Relaxed structures: NbWSe3S

Biaxial strain was applied to a sheet of NbWSe3S in its plane. Positive strain is tensile. Only the atoms relaxed in the strained cells.

A sheet of NbWSe3S, relaxed in PBEsol (GPAW):
12
Lattice="6.6325 0 0 -3.3162 5.7608 0 0 0 16.4036" pbc="T T F"
Se 1.658 0.935 6.504
Se -0.002 3.867 6.512
Se 3.318 3.867 6.512
S 4.974 0.93 6.73
Nb -1.658 2.885 8.207
Nb 1.658 2.885 8.193
W 0 5.759 8.2
W 3.316 5.759 8.2
S 1.658 0.93 9.67
Se 4.974 0.935 9.896
Se 0.002 3.867 9.888
Se 3.314 3.867 9.888

A sheet of NbWSe3S, +0.8% biaxial strain in its plane, relaxed in PBEsol (GPAW):
12
Lattice="6.6855 0 0 -3.3427 5.8068 0 0 0 16.4036" pbc="T T F"
Se 1.671 0.941 6.511
Se -0.001 3.9 6.525
Se 3.344 3.9 6.525
S 5.014 0.935 6.739
W 0 0.002 8.2
W 3.343 0.002 8.2
Nb -1.671 2.904 8.207
Nb 1.671 2.904 8.193
S 1.671 0.935 9.661
Se 5.014 0.941 9.889
Se 0.001 3.9 9.875
Se 3.341 3.9 9.875

A sheet of NbWSe3S, +1.6% biaxial strain in its plane, relaxed in PBEsol (GPAW):
12
Lattice="6.7385 0 0 -3.3693 5.8529 0 0 0 16.4036" pbc="T T F"
Se 1.685 0.947 6.518
Se -0.001 3.933 6.538
Se 3.37 3.933 6.538
S 5.054 0.94 6.748
W 0 0.005 8.2
W 3.369 0.005 8.2
Nb 1.685 2.924 8.194
Nb 5.054 2.924 8.206
S 1.685 0.94 9.652
Se 5.054 0.947 9.882
Se 0.001 3.933 9.862
Se 3.369 3.933 9.862

A sheet of NbWSe3S, +3.2% biaxial strain in its plane, relaxed in PBEsol (GPAW):
12
Lattice="6.8447 0 0 -3.4223 5.9451 0 0 0 16.4036" pbc="T T F"
Se 1.711 0.958 6.532
Se 0.001 4 6.561
Se 3.421 4 6.561
S 5.133 0.951 6.766
W 0 0.01 8.2
W 3.422 0.01 8.2
Nb 1.711 2.964 8.196
Nb 5.133 2.964 8.204
S 1.711 0.951 9.634
Se -0.001 4 9.839
Se 3.423 4 9.839
Se 5.133 0.958 9.868
